Relaxed structures: SrRuGe3

In SrRuGe3, one Ru atom in 5 was replaced by Cu or Os. All runs used one cell of 25 atoms, in which the atoms and the lattice relaxed.

SrRuGe3 (I4mm), relaxed in PBEsol:
{"group": "I4mm", "cell": {"a": 4.432, "c": 10.101}, "sites": [["Ge", "2a", 0, 0, 0.4156], ["Ge", "4b", 0, 0.5, 0.2532], ["Ru", "2a", 0, 0, 0.6505], ["Sr", "2a", 0, 0, 0.9993]]}

SrRuGe3 (I4mm), relaxed in r2SCAN+SOC:
{"group": "I4mm", "cell": {"a": 4.473, "c": 10.14}, "sites": [["Ge", "2a", 0, 0, 0.4165], ["Ge", "4b", 0, 0.5, 0.2526], ["Ru", "2a", 0, 0, 0.651], ["Sr", "2a", 0, 0, 0.9992]]}

Cu substituting for Ru in SrRuGe3 (I4mm), 1 in 5, relaxed in r2SCAN:
{"group": "I4", "cell": {"a": 9.993, "c": 10.129}, "sites": [["Cu", "2a", 0, 0, 0.2466], ["Ge", "2a", 0, 0, 0.0025], ["Ge", "4b", 0, 0.5, 0.3565], ["Ge", "8c", 0.0996, 0.1973, 0.8483], ["Ge", "8c", 0.0996, 0.7041, 0.5168], ["Ge", "8c", 0.1011, 0.2011, 0.3566], ["Ru", "8c", 0.1, 0.6965, 0.7517], ["Sr", "2a", 0, 0, 0.5979], ["Sr", "8c", 0.098, 0.7026, 0.1015]]}

Cu substituting for Ru in SrRuGe3 (I4mm), 1 in 5, relaxed in PBEsol:
{"group": "I4", "cell": {"a": 9.907, "c": 10.083}, "sites": [["Cu", "2a", 0, 0, 0.2461], ["Ge", "2a", 0, 0, 0.0048], ["Ge", "4b", 0, 0.5, 0.3568], ["Ge", "8c", 0.0998, 0.1982, 0.8493], ["Ge", "8c", 0.1003, 0.7037, 0.516], ["Ge", "8c", 0.1005, 0.2004, 0.3562], ["Ru", "8c", 0.1001, 0.6966, 0.7513], ["Sr", "2a", 0, 0, 0.5989], ["Sr", "8c", 0.0982, 0.7022, 0.1013]]}

Cu substituting for Ru in SrRuGe3 (I4mm), 1 in 5, relaxed in r2SCAN+SOC:
{"group": "I4", "cell": {"a": 9.994, "c": 10.131}, "sites": [["Cu", "2a", 0, 0, 0.2469], ["Ge", "2a", 0, 0, 0.0028], ["Ge", "4b", 0, 0.5, 0.3563], ["Ge", "8c", 0.0995, 0.7039, 0.5167], ["Ge", "8c", 0.0996, 0.1973, 0.8485], ["Ge", "8c", 0.1011, 0.2012, 0.3566], ["Ru", "8c", 0.0999, 0.6966, 0.7516], ["Sr", "2a", 0, 0, 0.5978], ["Sr", "8c", 0.098, 0.7026, 0.1014]]}

Os substituting for Ru in SrRuGe3 (I4mm), 1 in 5, relaxed in r2SCAN:
{"group": "I4", "cell": {"a": 10.016, "c": 10.134}, "sites": [["Ge", "2a", 0, 0, 0.0173], ["Ge", "4b", 0, 0.5, 0.3518], ["Ge", "8c", 0.0998, 0.6991, 0.5167], ["Ge", "8c", 0.1004, 0.2012, 0.8528], ["Ge", "8c", 0.1005, 0.2004, 0.3525], ["Os", "2a", 0, 0, 0.2513], ["Ru", "8c", 0.0998, 0.7008, 0.751], ["Sr", "2a", 0, 0, 0.5997], ["Sr", "8c", 0.1001, 0.7002, 0.099]]}

Os substituting for Ru in SrRuGe3 (I4mm), 1 in 5, relaxed in PBEsol:
{"group": "I4", "cell": {"a": 9.923, "c": 10.104}, "sites": [["Ge", "2a", 0, 0, 0.0158], ["Ge", "4b", 0, 0.5, 0.3525], ["Ge", "8c", 0.0998, 0.6993, 0.5158], ["Ge", "8c", 0.1004, 0.201, 0.8533], ["Ge", "8c", 0.1005, 0.2007, 0.3534], ["Os", "2a", 0, 0, 0.2506], ["Ru", "8c", 0.0997, 0.7007, 0.7505], ["Sr", "2a", 0, 0, 0.5997], ["Sr", "8c", 0.1, 0.7002, 0.0991]]}

Os substituting for Ru in SrRuGe3 (I4mm), 1 in 5, relaxed in r2SCAN+SOC:
{"group": "I4", "cell": {"a": 10.018, "c": 10.136}, "sites": [["Ge", "2a", 0, 0, 0.0174], ["Ge", "4b", 0, 0.5, 0.3518], ["Ge", "8c", 0.0999, 0.6991, 0.5167], ["Ge", "8c", 0.1004, 0.2011, 0.8526], ["Ge", "8c", 0.1005, 0.2005, 0.3525], ["Os", "2a", 0, 0, 0.2515], ["Ru", "8c", 0.0997, 0.7007, 0.7511], ["Sr", "2a", 0, 0, 0.5995], ["Sr", "8c", 0.1001, 0.7003, 0.099]]}
